Relaxed structures: Sc7BCl12

In Sc7BCl12, one Sc atom in 14 (next to 6 Cl) was replaced by Mg, Ti or Hf. All runs used one cell of 40 atoms, in which the atoms and the lattice relaxed.

Sc7BCl12 (R-3), relaxed in r2SCAN:
{"group": "R-3", "cell": {"a": 13.065, "c": 8.901}, "sites": [["B", "3b", 0, 0, 0.5], ["Cl", "18f", 0.0231, 0.4369, 0.162], ["Cl", "18f", 0.0494, 0.8719, 0.8348], ["Sc", "3a", 0, 0, 0], ["Sc", "18f", 0.0448, 0.8806, 0.3515]]}

Sc7BCl12 (R-3), relaxed in PBEsol:
{"group": "R-3", "cell": {"a": 12.916, "c": 8.742}, "sites": [["B", "3b", 0, 0, 0.5], ["Cl", "18f", 0.0231, 0.4366, 0.1631], ["Cl", "18f", 0.05, 0.8705, 0.8358], ["Sc", "3a", 0, 0, 0], ["Sc", "18f", 0.0455, 0.8806, 0.3492]]}

Sc7BCl12 (R-3), relaxed in r2SCAN+D3(BJ)-ATM:
{"group": "R-3", "cell": {"a": 12.971, "c": 8.836}, "sites": [["B", "3b", 0, 0, 0.5], ["Cl", "18f", 0.0224, 0.4358, 0.1629], ["Cl", "18f", 0.0501, 0.8706, 0.8359], ["Sc", "3a", 0, 0, 0], ["Sc", "18f", 0.0453, 0.8806, 0.3502]]}

Mg substituting for Sc (next to 6 Cl) in Sc7BCl12 (R-3), 1 in 14, relaxed in r2SCAN:
{"group": "R-3", "cell": {"a": 13.043, "c": 17.89}, "sites": [["B", "6c", 0, 0, 0.2509], ["Cl", "18f", 0.0228, 0.4366, 0.9193], ["Cl", "18f", 0.0231, 0.4359, 0.4191], ["Cl", "18f", 0.0474, 0.876, 0.0834], ["Cl", "18f", 0.0496, 0.8714, 0.5823], ["Mg", "3a", 0, 0, 0], ["Sc", "3b", 0, 0, 0.5], ["Sc", "18f", 0.0449, 0.8806, 0.3255], ["Sc", "18f", 0.045, 0.8795, 0.8225]]}

Mg substituting for Sc (next to 6 Cl) in Sc7BCl12 (R-3), 1 in 14, relaxed in PBEsol:
{"group": "R-3", "cell": {"a": 12.886, "c": 17.639}, "sites": [["B", "6c", 0, 0, 0.2512], ["Cl", "18f", 0.0226, 0.4351, 0.4184], ["Cl", "18f", 0.0227, 0.4362, 0.919], ["Cl", "18f", 0.0479, 0.8748, 0.0837], ["Cl", "18f", 0.0501, 0.87, 0.5818], ["Mg", "3a", 0, 0, 0], ["Sc", "3b", 0, 0, 0.5], ["Sc", "18f", 0.0455, 0.8806, 0.3268], ["Sc", "18f", 0.0457, 0.8794, 0.8227]]}

Mg substituting for Sc (next to 6 Cl) in Sc7BCl12 (R-3), 1 in 14, relaxed in r2SCAN+D3(BJ)-ATM:
{"group": "R-3", "cell": {"a": 12.948, "c": 17.772}, "sites": [["B", "6c", 0, 0, 0.2508], ["Cl", "18f", 0.0221, 0.4354, 0.9189], ["Cl", "18f", 0.0222, 0.4346, 0.4186], ["Cl", "18f", 0.048, 0.8749, 0.0829], ["Cl", "18f", 0.0503, 0.8701, 0.5818], ["Mg", "3a", 0, 0, 0], ["Sc", "3b", 0, 0, 0.5], ["Sc", "18f", 0.0454, 0.8805, 0.3261], ["Sc", "18f", 0.0456, 0.8794, 0.823]]}

Ti substituting for Sc (next to 6 Cl) in Sc7BCl12 (R-3), 1 in 14, spin-polarized, relaxed in r2SCAN:
{"group": "R-3", "cell": {"a": 13.118, "c": 17.718}, "sites": [["B", "6c", 0, 0, 0.2485], ["Cl", "18f", 0.024, 0.4384, 0.919], ["Cl", "18f", 0.0248, 0.4395, 0.4195], ["Cl", "18f", 0.0493, 0.8722, 0.5829], ["Cl", "18f", 0.0495, 0.8716, 0.082], ["Sc", "3b", 0, 0, 0.5], ["Sc", "18f", 0.0441, 0.8817, 0.8277], ["Sc", "18f", 0.0442, 0.8811, 0.3231], ["Ti", "3a", 0, 0, 0]]}

Ti substituting for Sc (next to 6 Cl) in Sc7BCl12 (R-3), 1 in 14, spin-polarized, relaxed in PBEsol:
{"group": "R-3", "cell": {"a": 12.941, "c": 17.281}, "sites": [["B", "6c", 0, 0, 0.2487], ["Cl", "18f", 0.0237, 0.4373, 0.9176], ["Cl", "18f", 0.0247, 0.4379, 0.4186], ["Cl", "18f", 0.0497, 0.871, 0.0798], ["Cl", "18f", 0.0505, 0.8701, 0.582], ["Sc", "3b", 0, 0, 0.5], ["Sc", "18f", 0.0453, 0.8812, 0.8289], ["Sc", "18f", 0.0457, 0.8812, 0.3255], ["Ti", "3a", 0, 0, 0]]}

Ti substituting for Sc (next to 6 Cl) in Sc7BCl12 (R-3), 1 in 14, spin-polarized, relaxed in r2SCAN+D3(BJ)-ATM:
{"group": "R-3", "cell": {"a": 13.019, "c": 17.557}, "sites": [["B", "6c", 0, 0, 0.2485], ["Cl", "18f", 0.0232, 0.4371, 0.9184], ["Cl", "18f", 0.0241, 0.4381, 0.4189], ["Cl", "18f", 0.0502, 0.8702, 0.0814], ["Cl", "18f", 0.0502, 0.8705, 0.5823], ["Sc", "3b", 0, 0, 0.5], ["Sc", "18f", 0.0447, 0.8814, 0.8284], ["Sc", "18f", 0.0449, 0.8812, 0.3242], ["Ti", "3a", 0, 0, 0]]}

Hf substituting for Sc (next to 6 Cl) in Sc7BCl12 (R-3), 1 in 14, relaxed in r2SCAN:
{"group": "R3", "cell": {"a": 13.106, "c": 17.554}, "sites": [["B", "3a", 0, 0, 0.2507], ["B", "3a", 0, 0, 0.7522], ["Cl", "9b", 0.0243, 0.4372, 0.9174], ["Cl", "9b", 0.0258, 0.4378, 0.4187], ["Cl", "9b", 0.0522, 0.866, 0.5814], ["Cl", "9b", 0.0532, 0.8631, 0.0801], ["Cl", "9b", 0.1072, 0.749, 0.9129], ["Cl", "9b", 0.1076, 0.7495, 0.4141], ["Cl", "9b", 0.1721, 0.0484, 0.4174], ["Cl", "9b", 0.1724, 0.048, 0.9219], ["Hf", "3a", 0, 0, 0.0157], ["Sc", "3a", 0, 0, 0.5109], ["Sc", "9b", 0.0448, 0.8801, 0.8249], ["Sc", "9b", 0.0455, 0.8803, 0.3214], ["Sc", "9b", 0.1587, 0.0435, 0.1682], ["Sc", "9b", 0.16, 0.0438, 0.672]]}

Hf substituting for Sc (next to 6 Cl) in Sc7BCl12 (R-3), 1 in 14, relaxed in PBEsol:
{"group": "R3", "cell": {"a": 12.964, "c": 17.268}, "sites": [["B", "3a", 0, 0, 0.2498], ["B", "3a", 0, 0, 0.7517], ["Cl", "9b", 0.024, 0.4367, 0.9168], ["Cl", "9b", 0.0254, 0.4376, 0.4183], ["Cl", "9b", 0.0519, 0.8663, 0.5816], ["Cl", "9b", 0.0531, 0.8629, 0.08], ["Cl", "9b", 0.1065, 0.7491, 0.4149], ["Cl", "9b", 0.1067, 0.7488, 0.9134], ["Cl", "9b", 0.1741, 0.0488, 0.4175], ["Cl", "9b", 0.1756, 0.0488, 0.9218], ["Hf", "3a", 0, 0, 0.0129], ["Sc", "3a", 0, 0, 0.509], ["Sc", "9b", 0.0452, 0.8803, 0.8263], ["Sc", "9b", 0.046, 0.8803, 0.322], ["Sc", "9b", 0.1602, 0.0442, 0.1675], ["Sc", "9b", 0.1618, 0.0446, 0.6723]]}

Hf substituting for Sc (next to 6 Cl) in Sc7BCl12 (R-3), 1 in 14, relaxed in r2SCAN+D3(BJ)-ATM:
{"group": "R3", "cell": {"a": 13.014, "c": 17.455}, "sites": [["B", "3a", 0, 0, 0.2508], ["B", "3a", 0, 0, 0.7522], ["Cl", "9b", 0.0234, 0.4357, 0.9171], ["Cl", "9b", 0.0249, 0.4364, 0.4183], ["Cl", "9b", 0.0527, 0.8649, 0.5811], ["Cl", "9b", 0.0537, 0.8622, 0.0799], ["Cl", "9b", 0.1059, 0.7486, 0.9133], ["Cl", "9b", 0.1063, 0.7491, 0.4144], ["Cl", "9b", 0.1739, 0.049, 0.4178], ["Cl", "9b", 0.1743, 0.0487, 0.922], ["Hf", "3a", 0, 0, 0.0152], ["Sc", "3a", 0, 0, 0.5108], ["Sc", "9b", 0.0453, 0.8799, 0.8252], ["Sc", "9b", 0.0461, 0.8801, 0.3219], ["Sc", "9b", 0.1595, 0.0439, 0.168], ["Sc", "9b", 0.1607, 0.0442, 0.6716]]}
